Computed properties of TiIr2NiSi4 (Pm)

The starting structure is that of TiSi (Pnma), with 1/2 of the Ti replaced by Ir and 1/4 of the Ti replaced by Ni in one ordered arrangement.

How was it computed?
We optimised the atoms and lattice with plane-wave PBE in VASP, keeping the symmetry. For comparison we relaxed it with the machine-learned potential PET-OMat-S.

Computing times, on virtual CPUs of a shared server
Method | k-points | Work | Runs | Total CPU time
PBE (VASP) | 8×11×6 | 4 cells of 8 atoms, relaxed | 20 | 68 min
revTPSS (VASP) | 8×11×6 | 4 cells of 8 atoms, fixed geometry | 4 | 93 min
PET-OMat-S | n/a | 4 cells of 8 atoms, relaxed, some with phonons and elastic constants | 117 | 0.7 min
This crystal was computed as one of a series. A total includes any relaxation, mostly from another method's geometry, and further runs for band edges, spin states, other properties or references, whose cells and meshes can differ.

The properties listed below are for a state with no moment on Ni. The density of states is a broadened average over interpolated bands, and can be 20% or more from the value at the Fermi level itself. The k-mesh alone can make changes of about 3% in the density of states, so its trend here is hardly resolved.

Where are the atoms?
data_TiIr2NiSi4
_symmetry_space_group_name_H-M 'Pm'
_symmetry_Int_Tables_number 6
_cell_length_a 4.833
_cell_length_b 3.776
_cell_length_c 6.316
_cell_angle_alpha 90
_cell_angle_beta 99.3
_cell_angle_gamma 90
loop_
_atom_site_label
_atom_site_fract_x
_atom_site_fract_y
_atom_site_fract_z
Si1 0.8481 0.5 0.4523
Si2 0.1966 0 0.5361
Si3 0.2121 0 0.9707
Si4 0.5992 0.5 0.0224
Ti1 0.7013 0 0.72
Ni1 0.2133 0.5 0.753
Ir1 0.3562 0.5 0.3534
Ir2 0.8732 0 0.1922

What does the calculation predict?
Property | Method and value
Formation energy (eV/atom) | PBE gives −0.408, PET-OMat-S gives −0.404
Volume per atom (Å³) | PBE gives 14.22, PET-OMat-S gives 14.13
Bulk modulus (GPa) | PET-OMat-S gives 137
Density of states at E_F (states/eV per atom) | PBE gives 0.56

It has no band gap in PBE, and the states at the Fermi level are mainly Ti d and Ir d.

What is known of its stability?
At 0 K, PET-OMat-S finds it unstable, with imaginary vibration in a supercell of 64 atoms (down to 46i cm⁻¹).